Relaxed structures: HfSiO4

In HfSiO4, one Si atom in 8 was replaced by Ru or Ir. All runs used one cell of 48 atoms, in which the atoms and the lattice relaxed.

HfSiO4 (I41/amd), relaxed in r2SCAN+D3(BJ):
{"group": "I4_1/amd", "origin": 2, "cell": {"a": 6.566, "c": 5.963}, "sites": [["Hf", "4b", 0, 0.25, 0.375], ["O", "16h", 0, 0.0652, 0.6949], ["Si", "4a", 0, 0.25, 0.875]]}

Ru substituting for Si in HfSiO4 (I41/amd), 1 in 8, spin-polarized, relaxed in HSE06:
{"group": "I-42m", "cell": {"a": 9.34, "c": 12.103}, "sites": [["Hf", "4c", 0, 0.5, 0], ["Hf", "4e", 0, 0, 0.2416], ["Hf", "8i", 0.2484, 0.2484, 0.8699], ["O", "8i", 0.0925, 0.0925, 0.9121], ["O", "8i", 0.0942, 0.0942, 0.3881], ["O", "8i", 0.1579, 0.1579, 0.7163], ["O", "8i", 0.1595, 0.1595, 0.2067], ["O", "16j", 0.0892, 0.406, 0.8397], ["O", "16j", 0.1527, 0.3361, 0.5318], ["Ru", "2b", 0, 0, 0.5], ["Si", "2a", 0, 0, 0], ["Si", "4d", 0, 0.5, 0.25], ["Si", "8i", 0.2465, 0.2465, 0.6216]]}

Ru substituting for Si in HfSiO4 (I41/amd), 1 in 8, spin-polarized, relaxed in PBEsol:
{"group": "I-42m", "cell": {"a": 9.324, "c": 12.115}, "sites": [["Hf", "4c", 0, 0.5, 0], ["Hf", "4e", 0, 0, 0.2411], ["Hf", "8i", 0.2485, 0.2485, 0.8703], ["O", "8i", 0.093, 0.093, 0.9117], ["O", "8i", 0.094, 0.094, 0.3872], ["O", "8i", 0.1573, 0.1573, 0.7173], ["O", "8i", 0.1593, 0.1593, 0.2075], ["O", "16j", 0.0896, 0.4057, 0.8404], ["O", "16j", 0.1522, 0.3364, 0.5312], ["Ru", "2b", 0, 0, 0.5], ["Si", "2a", 0, 0, 0], ["Si", "4d", 0, 0.5, 0.25], ["Si", "8i", 0.246, 0.246, 0.6217]]}

Ru substituting for Si in HfSiO4 (I41/amd), 1 in 8, spin-polarized, relaxed in r2SCAN:
{"group": "I-42m", "cell": {"a": 9.326, "c": 12.133}, "sites": [["Hf", "4c", 0, 0.5, 0], ["Hf", "4e", 0, 0, 0.2413], ["Hf", "8i", 0.2482, 0.2482, 0.8699], ["O", "8i", 0.0929, 0.0929, 0.9125], ["O", "8i", 0.0946, 0.0946, 0.3874], ["O", "8i", 0.1576, 0.1576, 0.7162], ["O", "8i", 0.1591, 0.1591, 0.2061], ["O", "16j", 0.0894, 0.4056, 0.8394], ["O", "16j", 0.1522, 0.3362, 0.532], ["Ru", "2b", 0, 0, 0.5], ["Si", "2a", 0, 0, 0], ["Si", "4d", 0, 0.5, 0.25], ["Si", "8i", 0.2463, 0.2463, 0.6216]]}

Ru substituting for Si in HfSiO4 (I41/amd), 1 in 8, spin-polarized, relaxed in r2SCAN+D3(BJ):
{"group": "I-42m", "cell": {"a": 9.304, "c": 12.115}, "sites": [["Hf", "4c", 0, 0.5, 0], ["Hf", "4e", 0, 0, 0.2413], ["Hf", "8i", 0.2482, 0.2482, 0.8699], ["O", "8i", 0.093, 0.093, 0.9126], ["O", "8i", 0.0946, 0.0946, 0.3874], ["O", "8i", 0.1575, 0.1575, 0.7163], ["O", "8i", 0.1591, 0.1591, 0.206], ["O", "16j", 0.0894, 0.4054, 0.8394], ["O", "16j", 0.152, 0.3362, 0.532], ["Ru", "2b", 0, 0, 0.5], ["Si", "2a", 0, 0, 0], ["Si", "4d", 0, 0.5, 0.25], ["Si", "8i", 0.2462, 0.2462, 0.6216]]}

Ir substituting for Si in HfSiO4 (I41/amd), 1 in 8, spin-polarized, relaxed in HSE06:
{"group": "I-42m", "cell": {"a": 9.333, "c": 12.13}, "sites": [["Hf", "4c", 0, 0.5, 0], ["Hf", "4e", 0, 0, 0.2396], ["Hf", "8i", 0.2491, 0.2491, 0.8697], ["Ir", "2b", 0, 0, 0.5], ["O", "8i", 0.0928, 0.0928, 0.3848], ["O", "8i", 0.0929, 0.0929, 0.9127], ["O", "8i", 0.1584, 0.1584, 0.7173], ["O", "8i", 0.1595, 0.1595, 0.2058], ["O", "16j", 0.089, 0.4059, 0.8397], ["O", "16j", 0.152, 0.3352, 0.5316], ["Si", "2a", 0, 0, 0], ["Si", "4d", 0, 0.5, 0.25], ["Si", "8i", 0.2459, 0.2459, 0.6216]]}

Ir substituting for Si in HfSiO4 (I41/amd), 1 in 8, spin-polarized, relaxed in PBEsol:
{"group": "I-42m", "cell": {"a": 9.317, "c": 12.14}, "sites": [["Hf", "4c", 0, 0.5, 0], ["Hf", "4e", 0, 0, 0.2391], ["Hf", "8i", 0.2492, 0.2492, 0.8703], ["Ir", "2b", 0, 0, 0.5], ["O", "8i", 0.0927, 0.0927, 0.384], ["O", "8i", 0.0934, 0.0934, 0.9123], ["O", "8i", 0.1578, 0.1578, 0.7185], ["O", "8i", 0.1593, 0.1593, 0.2066], ["O", "16j", 0.0894, 0.4056, 0.8405], ["O", "16j", 0.1515, 0.3354, 0.5311], ["Si", "2a", 0, 0, 0], ["Si", "4d", 0, 0.5, 0.25], ["Si", "8i", 0.2453, 0.2453, 0.6218]]}

Ir substituting for Si in HfSiO4 (I41/amd), 1 in 8, spin-polarized, relaxed in r2SCAN:
{"group": "I-42m", "cell": {"a": 9.319, "c": 12.16}, "sites": [["Hf", "4c", 0, 0.5, 0], ["Hf", "4e", 0, 0, 0.2392], ["Hf", "8i", 0.2489, 0.2489, 0.8698], ["Ir", "2b", 0, 0, 0.5], ["O", "8i", 0.0931, 0.0931, 0.3842], ["O", "8i", 0.0932, 0.0932, 0.9131], ["O", "8i", 0.158, 0.158, 0.7174], ["O", "8i", 0.1591, 0.1591, 0.2052], ["O", "16j", 0.0892, 0.4055, 0.8395], ["O", "16j", 0.1514, 0.3353, 0.5319], ["Si", "2a", 0, 0, 0], ["Si", "4d", 0, 0.5, 0.25], ["Si", "8i", 0.2457, 0.2457, 0.6216]]}

Ir substituting for Si in HfSiO4 (I41/amd), 1 in 8, spin-polarized, relaxed in r2SCAN+D3(BJ):
{"group": "I-42m", "cell": {"a": 9.297, "c": 12.142}, "sites": [["Hf", "4c", 0, 0.5, 0], ["Hf", "4e", 0, 0, 0.2391], ["Hf", "8i", 0.2489, 0.2489, 0.8699], ["Ir", "2b", 0, 0, 0.5], ["O", "8i", 0.0931, 0.0931, 0.3841], ["O", "8i", 0.0934, 0.0934, 0.9132], ["O", "8i", 0.1579, 0.1579, 0.7174], ["O", "8i", 0.159, 0.159, 0.2051], ["O", "16j", 0.0892, 0.4053, 0.8395], ["O", "16j", 0.1512, 0.3352, 0.5319], ["Si", "2a", 0, 0, 0], ["Si", "4d", 0, 0.5, 0.25], ["Si", "8i", 0.2456, 0.2456, 0.6217]]}
